Relaxed structures: Y2AsN

In Y2AsN, every Y atom was replaced by Sc, La, Gd or Bi. Each began in the structure of Y2AsN, and the atoms and the lattice relaxed within its symmetry.

Y2AsN (P4/mmm), relaxed in PBEsol (our DFT code):
{"group": "P4/mmm", "cell": {"a": 3.788, "c": 5.395}, "sites": [["As", "1b", 0, 0, 0.5], ["N", "1c", 0.5, 0.5, 0], ["Y", "1a", 0, 0, 0], ["Y", "1d", 0.5, 0.5, 0.5]]}

Y2AsN (P4/mmm), relaxed in optB88-vdW (VASP):
{"group": "P4/mmm", "cell": {"a": 3.831, "c": 5.449}, "sites": [["As", "1b", 0, 0, 0.5], ["N", "1c", 0.5, 0.5, 0], ["Y", "1a", 0, 0, 0], ["Y", "1d", 0.5, 0.5, 0.5]]}

Y2AsN (P4/mmm), relaxed in HISS (our DFT code):
{"group": "P4/mmm", "cell": {"a": 3.82, "c": 5.438}, "sites": [["As", "1b", 0, 0, 0.5], ["N", "1c", 0.5, 0.5, 0], ["Y", "1a", 0, 0, 0], ["Y", "1d", 0.5, 0.5, 0.5]]}

Sc2AsN (P4/mmm), unstable to distortion according to a learned potential, relaxed in HSE06 (our DFT code):
{"group": "P4/mmm", "cell": {"a": 3.56, "c": 5.085}, "sites": [["As", "1b", 0, 0, 0.5], ["N", "1c", 0.5, 0.5, 0], ["Sc", "1a", 0, 0, 0], ["Sc", "1d", 0.5, 0.5, 0.5]]}

La2AsN (P4/mmm), unstable to distortion according to a learned potential, relaxed in PBEsol (our DFT code):
{"group": "P4/mmm", "cell": {"a": 4.06, "c": 5.772}, "sites": [["As", "1b", 0, 0, 0.5], ["La", "1a", 0, 0, 0], ["La", "1d", 0.5, 0.5, 0.5], ["N", "1c", 0.5, 0.5, 0]]}

Gd2AsN (P4/mmm), spin-polarized, unstable to distortion according to a learned potential, relaxed in r2SCAN (VASP):
{"group": "P4/mmm", "cell": {"a": 3.879, "c": 5.52}, "sites": [["As", "1b", 0, 0, 0.5], ["Gd", "1a", 0, 0, 0], ["Gd", "1d", 0.5, 0.5, 0.5], ["N", "1c", 0.5, 0.5, 0]]}

Gd2AsN (P4/mmm), spin-polarized, unstable to distortion according to a learned potential, relaxed in HSE06 (our DFT code):
{"group": "P4/mmm", "cell": {"a": 3.879, "c": 5.528}, "sites": [["As", "1b", 0, 0, 0.5], ["Gd", "1a", 0, 0, 0], ["Gd", "1d", 0.5, 0.5, 0.5], ["N", "1c", 0.5, 0.5, 0]]}

Bi2AsN (P4/mmm), unstable to distortion according to a learned potential, relaxed in optB88-vdW (VASP):
{"group": "P4/mmm", "cell": {"a": 4.012, "c": 5.643}, "sites": [["As", "1b", 0, 0, 0.5], ["Bi", "1a", 0, 0, 0], ["Bi", "1d", 0.5, 0.5, 0.5], ["N", "1c", 0.5, 0.5, 0]]}

Bi2AsN (P4/mmm), unstable to distortion according to a learned potential, relaxed in r2SCAN (VASP):
{"group": "P4/mmm", "cell": {"a": 3.979, "c": 5.599}, "sites": [["As", "1b", 0, 0, 0.5], ["Bi", "1a", 0, 0, 0], ["Bi", "1d", 0.5, 0.5, 0.5], ["N", "1c", 0.5, 0.5, 0]]}

Bi2AsN (P4/mmm), unstable to distortion according to a learned potential, relaxed in HISS (our DFT code):
{"group": "P4/mmm", "cell": {"a": 3.937, "c": 5.557}, "sites": [["As", "1b", 0, 0, 0.5], ["Bi", "1a", 0, 0, 0], ["Bi", "1d", 0.5, 0.5, 0.5], ["N", "1c", 0.5, 0.5, 0]]}

Bi2AsN (P4/mmm), unstable to distortion according to a learned potential, relaxed in HSE06 (our DFT code):
{"group": "P4/mmm", "cell": {"a": 3.955, "c": 5.579}, "sites": [["As", "1b", 0, 0, 0.5], ["Bi", "1a", 0, 0, 0], ["Bi", "1d", 0.5, 0.5, 0.5], ["N", "1c", 0.5, 0.5, 0]]}

Bi2AsN (P4/mmm), held on the lattice of Y2AsN, relaxed in PBEsol (our DFT code):
{"group": "P4/mmm", "cell": {"a": 3.789, "c": 5.394}, "sites": [["As", "1b", 0, 0, 0.5], ["Bi", "1a", 0, 0, 0], ["Bi", "1d", 0.5, 0.5, 0.5], ["N", "1c", 0.5, 0.5, 0]]}

Bi2AsN (P4/mmm), held on the lattice of Y2AsN, relaxed in r2SCAN (VASP):
{"group": "P4/mmm", "cell": {"a": 3.833, "c": 5.453}, "sites": [["As", "1b", 0, 0, 0.5], ["Bi", "1a", 0, 0, 0], ["Bi", "1d", 0.5, 0.5, 0.5], ["N", "1c", 0.5, 0.5, 0]]}

Bi2AsN (P4/mmm), held on the lattice of Y2AsN, relaxed in HSE06 (our DFT code):
{"group": "P4/mmm", "cell": {"a": 3.823, "c": 5.443}, "sites": [["As", "1b", 0, 0, 0.5], ["Bi", "1a", 0, 0, 0], ["Bi", "1d", 0.5, 0.5, 0.5], ["N", "1c", 0.5, 0.5, 0]]}
